Relaxed structures from a DFT study of Mo on B's site in BN (F-43m)

They can include metastable forms and reference structures, such as a clean host or a free molecule. Learned potentials proposed many of the starting structures, and made any amorphous part.

A periodic cell (B63MoN64, charge +3), relaxed in r2SCAN:
128
Lattice="-7.2194 0 7.2194 0 7.2194 7.2194 -7.2194 7.2194 0" pbc="T T T"
B -1.884 1.881 0.035
B -3.61 3.61 0.016
B -5.336 5.337 0.034
Mo -7.223 7.217 0.042
B -3.626 1.816 1.817
B -5.404 3.594 1.816
B -1.816 3.622 1.817
B -3.595 5.402 1.817
B -1.889 0.021 1.884
B -0.023 1.887 1.886
B -7.198 5.33 1.885
B -5.332 7.198 1.885
N -2.71 2.709 2.707
N -4.511 4.509 2.706
N -6.317 6.315 2.704
N -8.123 8.121 2.704
B -3.614 0.012 3.612
B -5.403 1.816 3.594
B -1.817 1.817 3.623
B -7.207 3.605 3.612
B -3.611 3.609 3.611
B -0.013 3.611 3.611
B -9.027 5.412 3.627
B -5.403 5.401 3.623
B -1.817 5.402 3.594
B -7.22 7.218 3.628
B -3.607 7.207 3.611
B -5.412 9.025 3.629
N -4.51 2.709 4.507
N -6.314 4.511 4.509
N -2.71 4.508 4.507
N -8.122 6.316 4.51
N -4.514 6.313 4.508
N -9.926 8.125 4.508
N -6.319 8.12 4.51
N -8.125 9.925 4.508
B -5.34 0.031 5.336
B -7.188 1.877 5.335
B -0.034 5.339 5.335
B -1.881 7.185 5.336
B -3.595 1.816 5.403
B -9.024 3.625 5.414
B -5.403 3.623 5.404
B -1.816 3.594 5.402
B -10.814 5.414 5.414
B -7.215 5.418 5.417
B -3.625 5.403 5.401
B -9.02 7.223 5.417
B -5.419 7.215 5.417
B -7.223 9.019 5.418
B -3.626 9.022 5.413
B -5.416 10.812 5.412
N -6.314 2.71 6.31
N -8.121 4.513 6.315
N -4.512 4.512 6.309
N -9.925 6.317 6.315
N -6.317 6.316 6.315
N -2.714 6.309 6.311
N -11.726 8.125 6.31
N -8.122 8.121 6.315
N -4.514 8.12 6.316
N -9.927 9.926 6.309
N -6.319 9.926 6.315
N -8.128 11.726 6.311
B -5.334 1.883 7.193
B -7.218 3.629 7.216
B -3.612 3.607 7.208
B -1.884 5.335 7.195
B -9.021 5.417 7.221
B -5.418 5.416 7.215
B -10.81 7.219 7.217
B -7.22 7.218 7.219
B -3.63 7.217 7.217
B -9.021 9.021 7.215
B -5.42 9.019 7.222
B -7.222 10.809 7.218
N -8.122 2.708 8.122
N -9.926 4.51 8.124
N -6.318 4.511 8.119
N -11.729 6.315 8.125
N -8.123 6.315 8.119
N -4.513 6.315 8.118
N -9.927 8.12 8.118
N -6.317 8.121 8.12
N -2.712 8.123 8.124
N -11.708 9.949 8.124
N -8.123 9.926 8.119
N -4.512 9.926 8.122
N -9.953 11.706 8.12
N -6.316 11.729 8.123
N -8.274 13.387 8.25
N -13.382 8.272 8.251
B -5.412 3.628 9.026
B -7.223 5.417 9.02
B -3.628 5.411 9.026
B -9.022 7.216 9.02
B -5.418 7.221 9.019
B -10.81 9.026 9.026
B -7.217 9.02 9.019
B -9.029 10.811 9.025
N -8.127 4.51 9.924
N -9.928 6.311 9.923
N -6.318 6.317 9.922
N -11.708 8.123 9.949
N -8.121 8.12 9.922
N -4.513 8.126 9.923
N -13.534 9.949 9.948
N -9.925 9.925 9.926
N -6.313 9.926 9.923
N -11.733 11.733 9.926
N -8.124 11.705 9.949
N -9.952 13.535 9.949
B -5.415 5.413 10.813
B -7.22 7.218 10.807
B -9.025 9.023 10.812
B -10.829 10.829 10.83
N -8.128 6.311 11.721
N -9.944 8.122 11.712
N -6.311 8.126 11.721
N -11.731 9.925 11.732
N -8.124 9.942 11.713
N -13.536 11.714 11.713
N -9.926 11.732 11.733
N -11.714 13.534 11.712
N -8.235 8.228 13.397
N -13.425 13.427 13.399
N -9.943 9.94 13.533
N -11.717 11.715 13.532

A periodic cell (B63MoN64, charge +1, atomic moments summing to 1.9 μB), relaxed in r2SCAN:
128
Lattice="-7.2194 0 7.2194 0 7.2194 7.2194 -7.2194 7.2194 0" pbc="T T T"
B -3.61 3.609 0.001
Mo -7.22 7.219 0.032
B -3.616 1.808 1.808
B -5.411 3.603 1.808
B -1.809 3.614 1.808
B -3.605 5.41 1.808
N -2.708 2.706 2.705
N -4.512 4.511 2.705
N -6.321 6.319 2.706
N -8.119 8.118 2.705
B -3.612 0.001 3.611
B -5.412 1.808 3.603
B -1.81 1.808 3.614
B -7.218 3.607 3.611
B -3.61 3.608 3.609
B -0.003 3.61 3.611
B -9.029 5.409 3.625
B -5.411 5.409 3.614
B -1.809 5.41 3.603
B -7.22 7.218 3.617
B -3.609 7.216 3.611
B -5.41 9.028 3.625
N -4.513 2.707 4.509
N -6.316 4.512 4.51
N -2.708 4.511 4.509
N -8.122 6.316 4.512
N -4.513 6.314 4.51
N -9.926 8.123 4.511
N -6.317 8.121 4.512
N -8.124 9.925 4.511
B -3.604 1.809 5.41
B -9.028 3.621 5.411
B -5.411 3.614 5.41
B -1.81 3.603 5.41
B -10.817 5.41 5.411
B -7.218 5.415 5.416
B -3.616 5.409 5.41
B -9.023 7.22 5.416
B -5.417 7.216 5.416
B -7.222 9.022 5.416
B -3.623 9.027 5.411
B -5.412 10.816 5.411
N -6.319 2.709 6.317
N -8.122 4.513 6.315
N -4.514 4.512 6.313
N -9.925 6.316 6.315
N -6.318 6.316 6.315
N -2.711 6.318 6.316
N -11.729 8.12 6.316
N -8.122 8.12 6.315
N -4.514 8.121 6.315
N -9.926 9.925 6.313
N -6.317 9.924 6.315
N -8.121 11.728 6.316
B -7.219 3.617 7.218
B -3.61 3.609 7.216
B -9.023 5.415 7.221
B -5.416 5.415 7.217
B -10.821 7.22 7.218
B -7.22 7.218 7.219
B -3.618 7.217 7.218
B -9.023 9.022 7.217
B -5.417 9.021 7.22
B -12.577 9.08 7.228
B -7.221 10.82 7.218
B -9.082 12.576 7.227
N -8.119 2.708 8.117
N -9.927 4.511 8.12
N -6.317 4.513 8.12
N -11.729 6.319 8.117
N -8.122 6.316 8.119
N -4.514 6.315 8.12
N -9.926 8.121 8.12
N -6.318 8.12 8.119
N -2.71 8.118 8.117
N -8.123 9.924 8.12
N -4.513 9.925 8.121
N -11.702 9.955 8.125
N -9.957 11.701 8.125
N -6.321 11.728 8.117
N -13.357 8.299 8.293
N -8.301 13.358 8.292
B -5.41 3.624 9.029
B -7.221 5.415 9.022
B -3.625 5.409 9.029
B -9.023 7.217 9.022
B -5.417 7.22 9.022
B -10.814 9.028 9.029
B -7.218 9.022 9.022
B -9.029 10.813 9.029
B -12.574 7.231 9.081
B -14.425 9.084 9.081
B -7.234 12.573 9.081
B -9.085 14.424 9.081
N -8.124 4.511 9.924
N -9.926 6.314 9.923
N -6.317 6.316 9.923
N -8.123 8.121 9.923
N -4.513 8.122 9.924
N -9.927 9.926 9.927
N -6.316 9.925 9.923
N -11.732 11.731 9.926
N -11.701 8.125 9.955
N -13.533 9.956 9.955
N -8.126 11.7 9.955
N -9.958 13.531 9.956
B -5.411 5.41 10.816
B -7.22 7.218 10.82
B -9.028 9.027 10.816
B -10.83 10.828 10.83
N -8.121 6.317 11.724
N -9.954 8.124 11.703
N -6.319 8.12 11.725
N -11.731 9.926 11.731
N -8.126 9.952 11.703
N -13.534 11.704 11.704
N -9.928 11.73 11.731
N -11.706 13.532 11.704
B -9.076 7.229 12.578
B -7.232 9.075 12.578
B -14.428 12.581 12.579
B -12.583 14.427 12.579
N -8.283 8.28 13.367
N -13.377 13.377 13.368
N -9.953 9.952 13.532
N -11.706 11.704 13.532
B -9.079 9.077 14.422
B -12.581 12.579 14.422

A periodic cell (B63MoN64, charge -1), relaxed in r2SCAN:
128
Lattice="-7.2194 0 7.2194 0 7.2194 7.2194 -7.2194 7.2194 0" pbc="T T T"
B -1.805 3.602 1.806
B -3.615 5.413 1.805
B -5.384 7.25 1.865
B -7.184 9.049 1.868
N -2.709 2.701 2.707
N -4.516 4.509 2.708
N -6.319 6.32 2.714
N -8.116 8.117 2.715
B -3.611 3.606 3.613
B -5.42 5.416 3.613
B -1.805 5.413 3.616
B -7.221 7.216 3.611
B -9.022 9.016 3.613
N -4.515 2.702 4.515
N -6.317 4.511 4.512
N -2.709 4.509 4.515
N -8.124 6.313 4.514
N -4.514 6.314 4.513
N -9.926 8.12 4.512
N -6.315 8.122 4.514
N -8.123 9.923 4.513
B -5.418 3.606 5.419
B -7.22 5.411 5.415
B -3.612 5.415 5.422
B -9.026 7.216 5.415
B -5.415 7.218 5.415
B -10.829 9.018 5.421
B -7.22 9.023 5.415
B -9.022 10.825 5.422
B -7.183 12.571 5.389
N -6.329 2.706 6.325
N -8.126 4.511 6.316
N -4.514 4.511 6.315
N -9.926 6.311 6.316
N -6.319 6.315 6.317
N -2.715 6.322 6.318
N -11.726 8.11 6.326
N -8.122 8.118 6.317
N -4.516 8.123 6.313
N -9.925 9.923 6.315
N -6.315 9.922 6.313
N -8.117 11.721 6.318
Mo -7.149 0.108 7.117
B -7.223 3.601 7.224
B -9.027 5.411 7.222
B -5.415 5.411 7.221
B -10.834 7.215 7.223
B -7.221 7.217 7.221
B -3.611 7.216 7.222
B -9.026 9.023 7.221
B -5.415 9.023 7.221
B -10.822 10.835 7.228
B -7.221 10.827 7.222
B -12.592 9.056 7.274
B -9.033 12.619 7.254
N -8.12 2.695 8.117
N -9.929 4.509 8.124
N -6.318 4.511 8.124
N -11.741 6.317 8.119
N -8.123 6.314 8.121
N -4.516 6.313 8.123
N -9.926 8.12 8.124
N -6.319 8.119 8.121
N -2.716 8.117 8.114
N -8.124 9.922 8.123
N -4.514 9.923 8.122
N -11.691 9.966 8.124
N -9.95 11.707 8.122
N -6.32 11.722 8.116
N -13.341 8.312 8.345
N -8.263 13.385 8.272
B -7.223 5.41 9.027
B -9.027 7.216 9.027
B -5.415 7.217 9.027
B -10.819 9.032 9.033
B -7.221 9.022 9.027
B -3.612 9.016 9.022
B -12.626 10.839 9.033
B -9.028 10.828 9.028
B -5.421 10.826 9.022
B -10.829 12.629 9.028
B -7.254 12.616 9.041
B -9.034 14.402 9.039
N -8.126 4.509 9.927
N -9.928 6.311 9.927
N -6.318 6.312 9.924
N -8.126 8.12 9.924
N -4.514 8.121 9.925
N -9.927 9.929 9.923
N -6.317 9.924 9.925
N -11.729 11.732 9.924
N -8.124 11.707 9.948
N -9.951 13.533 9.948
N -11.695 8.123 9.962
N -13.534 9.964 9.963
B -10.831 7.226 10.828
B -7.223 7.215 10.836
B -12.627 9.031 10.839
B -9.036 9.033 10.815
B -5.419 9.018 10.833
B -14.432 10.827 10.83
B -10.829 10.831 10.827
B -7.228 10.837 10.821
B -12.626 12.624 10.819
B -9.029 12.63 10.829
B -10.823 14.43 10.823
N -8.121 6.318 11.74
N -9.968 8.124 11.689
N -6.329 8.112 11.731
N -11.732 9.927 11.729
N -8.128 9.97 11.686
N -13.534 11.694 11.692
N -9.927 11.732 11.727
N -11.692 13.53 11.691
B -9.089 7.254 12.6
B -10.843 9.033 12.625
B -7.281 9.073 12.585
B -12.627 10.819 12.627
B -9.036 10.842 12.625
B -10.819 12.625 12.626
B -12.595 14.379 12.603
N -8.357 8.327 13.327
N -13.345 13.31 13.345
N -9.969 9.967 13.532
N -11.696 11.694 13.533
B -9.092 9.057 14.4
B -10.832 10.829 14.431
B -12.605 12.572 14.403

A periodic cell (B63MoN64, charge -1, atomic moments summing to 1.6 μB), relaxed in r2SCAN:
128
Lattice="-7.2194 0 7.2194 0 7.2194 7.2194 -7.2194 7.2194 0" pbc="T T T"
B -1.804 3.613 1.81
B -3.606 5.415 1.811
N -2.708 2.706 2.713
N -4.512 4.511 2.713
N -6.32 6.318 2.714
N -8.12 8.119 2.714
B -5.415 1.804 3.628
B -3.61 3.609 3.617
B -5.42 5.418 3.613
B -1.806 5.414 3.627
B -7.22 7.218 3.609
B -3.624 7.226 3.602
B -9.02 9.018 3.613
B -7.212 10.814 3.602
N -4.513 2.706 4.522
N -6.318 4.515 4.513
N -2.707 4.512 4.522
N -8.123 6.315 4.513
N -4.516 6.317 4.513
N -9.924 8.12 4.513
N -6.316 8.122 4.513
N -8.121 9.922 4.513
B -5.419 3.614 5.424
B -7.222 5.415 5.416
B -3.616 5.417 5.424
B -9.023 7.216 5.416
B -5.417 7.221 5.416
B -10.824 9.019 5.424
B -7.218 9.022 5.416
B -3.627 9.039 5.411
B -9.021 10.822 5.424
N -6.328 2.722 6.322
N -8.127 4.516 6.317
N -4.516 4.514 6.319
N -9.922 6.311 6.317
N -6.319 6.318 6.32
N -2.722 6.327 6.322
N -11.717 8.11 6.322
N -8.121 8.119 6.319
N -4.518 8.125 6.317
N -9.924 9.922 6.319
N -6.313 9.921 6.317
N -8.112 11.715 6.322
B -7.226 3.614 7.228
B -9.026 5.412 7.226
B -5.416 5.415 7.225
B -10.824 7.212 7.229
B -7.22 7.219 7.225
B -3.615 7.224 7.229
B -9.024 9.022 7.225
B -5.414 9.024 7.226
B -10.83 10.828 7.228
B -7.214 10.822 7.228
B -3.611 10.828 7.218
B -12.624 9.035 7.258
B -9.035 12.621 7.258
N -8.126 2.719 8.123
N -9.926 4.513 8.13
N -6.318 4.516 8.127
N -11.72 6.312 8.123
N -8.121 6.317 8.127
N -4.517 6.317 8.127
N -9.923 8.12 8.127
N -6.318 8.12 8.127
N -2.72 8.125 8.123
N -11.708 9.95 8.119
N -8.121 9.921 8.127
N -4.514 9.924 8.13
N -9.952 11.706 8.119
N -6.313 11.718 8.123
N -13.404 8.255 8.274
N -8.255 13.4 8.275
B -7.221 5.414 9.033
B -12.628 7.239 9.043
B -9.024 7.217 9.033
B -5.415 7.22 9.033
B -14.418 9.03 9.043
B -10.829 9.027 9.026
B -7.219 9.023 9.033
B -3.615 9.021 9.03
B -12.631 10.829 9.027
B -9.028 10.827 9.027
B -5.417 10.823 9.03
B -10.83 12.629 9.027
B -7.24 12.625 9.043
B -9.031 14.417 9.043
N -8.123 4.515 9.935
N -9.923 6.315 9.935
N -6.317 6.315 9.934
N -11.713 8.12 9.942
N -8.123 8.121 9.934
N -4.516 8.122 9.936
N -13.538 9.944 9.942
N -9.93 9.928 9.92
N -6.316 9.921 9.935
N -11.729 11.728 9.92
N -8.121 11.712 9.943
N -9.946 13.536 9.943
B -7.22 7.218 10.848
B -12.633 9.025 10.828
B -9.037 9.036 10.816
B -10.83 10.828 10.825
B -7.228 10.841 10.821
B -12.622 12.62 10.817
B -9.026 12.632 10.828
B -10.816 14.43 10.821
N -9.976 8.13 11.686
N -11.734 9.924 11.724
N -8.13 9.975 11.685
N -13.529 11.682 11.686
N -9.925 11.733 11.724
N -11.684 13.527 11.686
N -8.113 6.325 11.759
N -6.327 8.111 11.759
B -9.107 7.27 12.597
B -7.271 9.106 12.598
B -12.619 10.812 12.63
B -9.041 10.845 12.63
B -14.387 12.55 12.599
B -10.813 12.617 12.63
B -12.553 14.386 12.598
N -8.384 8.386 13.331
N -13.275 13.271 13.333
N -9.977 9.976 13.54
N -11.682 11.681 13.54
Mo -7.22 7.222 14.188
B -9.077 9.077 14.427
B -12.582 12.579 14.427

A periodic cell (B63MoN64, charge -3), relaxed in r2SCAN:
128
Lattice="-7.2194 0 7.2194 0 7.2194 7.2194 -7.2194 7.2194 0" pbc="T T T"
B -5.368 5.364 0.019
B -7.241 5.451 1.794
B -5.452 7.242 1.799
N -2.715 2.713 2.713
N -4.519 4.517 2.713
N -6.327 6.326 2.729
N -8.13 8.128 2.722
B -3.62 3.618 3.62
B -5.428 5.427 3.617
B -7.224 7.223 3.612
B -9.024 9.022 3.616
B -7.217 10.815 3.597
N -4.52 2.713 4.519
N -6.324 4.518 4.516
N -2.715 4.517 4.518
N -8.128 6.318 4.516
N -4.519 6.322 4.516
N -9.927 8.125 4.513
N -6.32 8.127 4.516
N -8.128 9.925 4.512
B -0.011 5.336 5.345
B -12.548 7.219 5.334
B -5.427 3.617 5.428
B -7.226 5.414 5.414
B -3.618 5.425 5.428
B -9.03 7.22 5.414
B -5.416 7.225 5.415
B -10.833 9.024 5.426
B -7.222 9.029 5.414
B -9.025 10.829 5.426
B -7.254 1.808 5.458
B -1.812 7.252 5.454
N -6.329 2.736 6.327
N -8.13 4.518 6.318
N -4.518 4.517 6.321
N -9.926 6.315 6.315
N -6.322 6.321 6.32
N -2.735 6.327 6.325
N -11.717 8.122 6.314
N -8.125 8.123 6.319
N -4.519 8.128 6.318
N -9.929 9.926 6.318
N -6.316 9.925 6.314
N -8.127 11.711 6.315
B -5.454 1.802 7.248
B -7.227 3.613 7.227
B -9.032 5.415 7.224
B -5.415 5.413 7.228
B -1.799 5.45 7.245
B -10.834 7.22 7.231
B -7.224 7.222 7.225
B -3.614 7.225 7.226
B -9.032 9.03 7.226
B -5.415 9.031 7.224
B -10.832 10.831 7.236
B -7.223 10.831 7.229
N -8.131 2.725 8.129
N -9.927 4.513 8.128
N -6.32 4.518 8.127
N -11.709 6.314 8.128
N -8.125 6.32 8.124
N -4.519 6.318 8.126
N -9.928 8.125 8.125
N -6.321 8.124 8.124
N -2.726 8.129 8.129
N -11.712 9.949 8.12
N -8.127 9.925 8.125
N -4.514 9.925 8.128
N -9.95 11.711 8.119
N -6.315 11.704 8.126
N -13.434 8.295 8.295
N -8.288 13.435 8.287
B -9.025 3.614 9.027
B -10.828 5.425 9.027
B -7.223 5.413 9.031
B -9.032 7.222 9.033
B -5.414 7.221 9.03
B -14.425 9.043 9.045
B -10.836 9.029 9.029
B -7.225 9.03 9.033
B -3.615 9.022 9.026
B -12.629 10.826 9.025
B -9.03 10.836 9.029
B -5.427 10.826 9.025
B -10.827 12.627 9.024
B -9.042 14.422 9.042
N -8.128 4.514 9.926
N -9.93 6.319 9.931
N -6.316 6.315 9.924
N -11.713 8.122 9.948
N -8.127 8.125 9.928
N -4.515 8.126 9.927
N -9.929 9.928 9.926
N -6.321 9.928 9.931
N -13.54 9.951 9.95
N -11.729 11.727 9.919
N -8.123 11.713 9.947
N -9.95 13.538 9.947
B -9.027 5.424 10.834
B -10.834 7.235 10.832
B -7.228 7.223 10.838
B -12.631 9.027 10.828
B -9.032 9.03 10.836
B -5.425 9.025 10.836
B -10.827 10.826 10.829
B -7.236 10.832 10.832
B -12.622 12.618 10.819
B -9.026 12.629 10.827
B -10.815 14.433 10.817
N -8.128 6.315 11.715
N -9.954 8.123 11.707
N -6.316 8.121 11.716
N -11.731 9.922 11.728
N -8.124 9.951 11.708
N -13.541 11.672 11.668
N -9.922 11.729 11.727
N -11.672 13.535 11.669
B -10.828 9.029 12.631
B -12.619 10.821 12.623
B -9.03 10.826 12.63
B -10.819 12.616 12.625
N -13.212 13.205 13.212
N -8.314 8.311 13.426
N -9.957 9.956 13.541
N -11.671 11.672 13.544
Mo -14.243 14.26 14.21
B -9.053 9.05 14.425
B -10.816 10.816 14.435

A periodic cell (B63MoN64, charge -3, atomic moments summing to 1.2 μB), relaxed in r2SCAN:
128
Lattice="-7.2194 0 7.2194 0 7.2194 7.2194 -7.2194 7.2194 0" pbc="T T T"
N -2.711 2.71 2.711
N -4.515 4.515 2.71
N -6.323 6.321 2.719
N -8.124 8.124 2.719
B -5.42 1.803 3.619
B -3.613 3.613 3.616
B -5.423 5.425 3.61
B -1.803 5.421 3.617
B -7.222 7.221 3.608
B -9.021 9.02 3.609
N -4.515 2.709 4.519
N -6.32 4.516 4.513
N -2.709 4.516 4.52
N -8.126 6.316 4.514
N -4.519 6.319 4.511
N -9.925 8.123 4.512
N -6.318 8.124 4.514
N -8.124 9.923 4.511
B -7.266 1.859 5.428
B -5.423 3.614 5.433
B -7.223 5.413 5.416
B -3.621 5.424 5.432
B -12.56 7.179 5.384
B -9.028 7.218 5.416
B -5.414 7.221 5.416
B -10.828 9.02 5.432
B -7.22 9.026 5.416
B -9.021 10.825 5.431
B -1.829 7.262 5.452
N -6.328 2.735 6.323
N -8.129 4.516 6.315
N -4.517 4.513 6.319
N -9.924 6.312 6.314
N -6.32 6.318 6.318
N -2.744 6.327 6.324
N -11.712 8.113 6.318
N -8.123 8.121 6.318
N -4.518 8.128 6.316
N -9.927 9.925 6.317
N -6.313 9.922 6.314
N -8.112 11.706 6.315
B -7.224 3.613 7.225
B -9.029 5.413 7.22
B -5.413 5.412 7.224
B -1.788 5.449 7.235
B -10.83 7.218 7.223
B -7.221 7.219 7.222
B -3.616 7.222 7.224
B -12.665 9.011 7.242
B -9.029 9.028 7.222
B -5.413 9.027 7.22
B -10.831 10.828 7.23
B -7.22 10.829 7.222
N -8.125 2.725 8.128
N -9.927 4.515 8.127
N -6.318 4.516 8.127
N -11.72 6.318 8.121
N -8.123 6.318 8.124
N -4.518 6.317 8.127
N -9.925 8.122 8.125
N -6.319 8.122 8.124
N -2.719 8.125 8.126
N -11.709 9.947 8.116
N -8.124 9.924 8.126
N -4.515 9.925 8.128
N -9.953 11.706 8.115
N -6.318 11.722 8.121
N -13.413 8.282 8.291
N -8.288 13.391 8.316
B -9.021 3.614 9.031
B -10.829 5.425 9.029
B -7.22 5.413 9.034
B -9.028 7.22 9.036
B -5.413 7.218 9.034
B -12.651 7.25 9.029
B -14.415 9.035 9.04
B -10.836 9.03 9.028
B -7.223 9.027 9.035
B -3.613 9.02 9.03
B -12.627 10.822 9.026
B -9.034 10.832 9.028
B -5.422 10.829 9.029
B -10.826 12.624 9.025
B -7.251 12.638 9.048
B -9.036 14.414 9.051
N -8.124 4.514 9.93
N -9.927 6.317 9.93
N -6.315 6.315 9.927
N -11.712 8.121 9.947
N -8.123 8.123 9.929
N -4.515 8.124 9.929
N -13.537 9.949 9.95
N -9.929 9.926 9.922
N -6.317 9.925 9.931
N -11.728 11.726 9.918
N -8.123 11.706 9.952
N -9.953 13.536 9.951
B -10.835 7.232 10.826
B -7.221 7.219 10.842
B -12.631 9.026 10.824
B -9.034 9.03 10.823
B -14.43 10.816 10.818
B -10.828 10.825 10.823
B -7.233 10.833 10.825
B -12.62 12.619 10.811
B -9.029 12.628 10.826
B -10.82 14.429 10.819
N -8.111 6.319 11.736
N -9.961 8.121 11.696
N -6.321 8.114 11.742
N -11.731 9.921 11.725
N -8.126 9.963 11.69
N -13.531 11.678 11.675
N -9.924 11.729 11.726
N -11.681 13.53 11.675
B -10.833 9.031 12.63
B -12.618 10.814 12.627
B -9.034 10.832 12.631
B -14.396 12.56 12.598
B -10.818 12.618 12.628
N -13.244 13.251 13.284
N -8.35 8.38 13.37
N -9.971 9.968 13.54
N -11.678 11.675 13.54
Mo -7.188 7.119 14.209
B -9.059 9.073 14.42
B -10.826 10.823 14.432
B -12.584 12.593 14.418

A periodic cell (B63MoN64, charge -2, atomic moments summing to 0.6 μB), relaxed in r2SCAN:
128
Lattice="-7.2194 0 7.2194 0 7.2194 7.2194 -7.2194 7.2194 0" pbc="T T T"
B -1.807 3.611 1.808
B -3.615 5.419 1.808
B -5.434 7.25 1.825
N -2.715 2.708 2.714
N -4.521 4.514 2.712
N -6.329 6.323 2.725
N -8.13 8.124 2.721
B -5.424 1.801 3.622
B -3.618 3.612 3.619
B -5.428 5.422 3.616
B -1.809 5.418 3.62
B -7.227 7.221 3.613
B -3.617 7.229 3.611
B -9.026 9.02 3.617
B -5.413 9.024 3.61
B -7.216 10.812 3.598
N -4.521 2.708 4.521
N -6.324 4.514 4.515
N -2.715 4.514 4.52
N -8.129 6.315 4.516
N -4.52 6.318 4.516
N -9.931 8.122 4.515
N -6.321 8.124 4.516
N -8.128 9.924 4.514
B -7.269 1.835 5.439
B -5.428 3.613 5.429
B -7.227 5.412 5.416
B -3.619 5.422 5.429
B -9.03 7.217 5.415
B -5.418 7.221 5.416
B -1.839 7.261 5.437
B -10.836 9.021 5.426
B -7.223 9.024 5.415
B -9.027 10.827 5.426
N -6.333 2.729 6.328
N -8.131 4.514 6.318
N -4.519 4.514 6.321
N -9.928 6.311 6.315
N -6.323 6.317 6.32
N -2.733 6.326 6.327
N -11.732 8.11 6.318
N -8.126 8.12 6.319
N -4.52 8.125 6.318
N -9.931 9.923 6.318
N -6.317 9.922 6.315
N -8.118 11.721 6.317
B -7.23 3.611 7.229
B -9.032 5.411 7.224
B -5.417 5.412 7.227
B -10.838 7.216 7.227
B -7.224 7.218 7.224
B -3.616 7.223 7.228
B -9.031 9.025 7.224
B -5.417 9.025 7.224
B -10.833 10.828 7.234
B -7.223 10.83 7.226
B -3.602 10.816 7.216
B -5.444 1.813 7.257
B -9.033 12.656 7.253
N -8.131 2.719 8.129
N -9.93 4.512 8.128
N -6.322 4.515 8.128
N -11.729 6.314 8.119
N -8.126 6.316 8.124
N -4.52 6.316 8.127
N -9.93 8.12 8.124
N -6.322 8.12 8.124
N -2.724 8.125 8.128
N -11.71 9.948 8.12
N -8.127 9.923 8.125
N -4.517 9.924 8.128
N -9.953 11.706 8.119
N -6.32 11.719 8.118
N -13.42 8.289 8.302
N -8.288 13.414 8.296
B -7.224 5.411 9.031
B -9.031 7.218 9.032
B -5.416 7.218 9.031
B -10.834 9.027 9.029
B -7.224 9.025 9.032
B -3.617 9.02 9.027
B -12.631 10.825 9.026
B -9.032 10.829 9.028
B -5.426 10.827 9.027
B -10.83 12.625 9.025
B -7.255 12.647 9.041
B -9.045 14.417 9.048
B -14.423 9.043 9.051
N -8.129 4.512 9.93
N -9.931 6.314 9.931
N -6.318 6.312 9.927
N -11.711 8.119 9.949
N -8.126 8.12 9.93
N -4.518 8.122 9.93
N -9.929 9.924 9.924
N -6.321 9.923 9.932
N -11.729 11.723 9.918
N -8.125 11.706 9.949
N -9.952 13.535 9.948
N -13.54 9.948 9.95
B -7.225 7.217 10.843
B -9.034 9.028 10.829
B -10.828 10.822 10.826
B -7.235 10.83 10.83
B -12.621 12.614 10.811
B -9.029 12.627 10.829
B -10.817 14.428 10.817
N -8.12 6.315 11.736
N -9.96 8.121 11.7
N -6.321 8.11 11.739
N -11.731 9.918 11.726
N -8.127 9.955 11.699
N -13.534 11.669 11.67
N -9.924 11.725 11.725
N -11.674 13.525 11.671
B -10.833 9.027 12.63
B -12.62 10.808 12.623
B -9.032 10.827 12.63
B -14.414 12.547 12.565
B -10.812 12.613 12.623
B -12.551 14.4 12.562
N -13.249 13.236 13.251
N -8.33 8.325 13.396
N -9.962 9.956 13.539
N -11.676 11.671 13.537
Mo -14.311 14.316 14.239
B -9.061 9.055 14.421
B -12.579 12.569 14.421
